Relaxed structures: PdNiSi

One point defect at a time was put into PdNiSi: Pd-on-Si antisite (next to 3 Ni and 6 Pd); Si vacancy (next to 6 Ni and 3 Pd). The perfect cell has 27 atoms. Its lattice was held, and the atoms relaxed.

PdNiSi (P31m), relaxed in PBE:
{"group": "P31m", "cell": {"a": 6.155, "c": 3.504}, "sites": [["Ni", "3c", 0, 0.2534, 0], ["Pd", "3c", 0, 0.5996, 0.5001], ["Si", "1a", 0, 0, 0.5], ["Si", "2b", "1/3", "2/3", 0.9998]]}

A neutral Pd-on-Si antisite (next to 3 Ni and 6 Pd) in PdNiSi (P31m), 27-atom cell, relaxed in PBE:
{"group": "R3", "cell": {"a": 10.661, "c": 10.513}, "sites": [["Ni", "9b", 0.1575, 0.4062, 0.9969], ["Ni", "9b", 0.168, 0.4193, 0.3284], ["Ni", "9b", 0.1719, 0.4217, 0.6715], ["Pd", "3a", 0, 0, 0.351], ["Pd", "9b", 0.0617, 0.8735, 0.8289], ["Pd", "9b", 0.0675, 0.8586, 0.1659], ["Pd", "9b", 0.0705, 0.8452, 0.5073], ["Si", "3a", 0, 0, 0.0125], ["Si", "3a", 0, 0, 0.6392], ["Si", "9b", 0.0049, 0.3377, 0.4987], ["Si", "9b", 0.006, 0.6711, 0.0014]]}

A neutral Si vacancy (next to 6 Ni and 3 Pd) in PdNiSi (P31m), 27-atom cell, relaxed in PBE:
{"group": "R3m", "cell": {"a": 10.661, "c": 10.513}, "sites": [["Ni", "9b", 0.1668, 0.0834, 0.3281], ["Ni", "9b", 0.1681, 0.0841, 0.0043], ["Ni", "9b", 0.169, 0.0845, 0.6664], ["Pd", "9b", 0.0664, 0.5332, 0.5004], ["Pd", "9b", 0.0666, 0.5333, 0.1657], ["Pd", "9b", 0.0695, 0.5347, 0.8343], ["Si", "3a", 0, 0, 0.4958], ["Si", "3a", 0, 0, 0.8374], ["Si", "18c", 0, 0.3358, 0.6671]]}
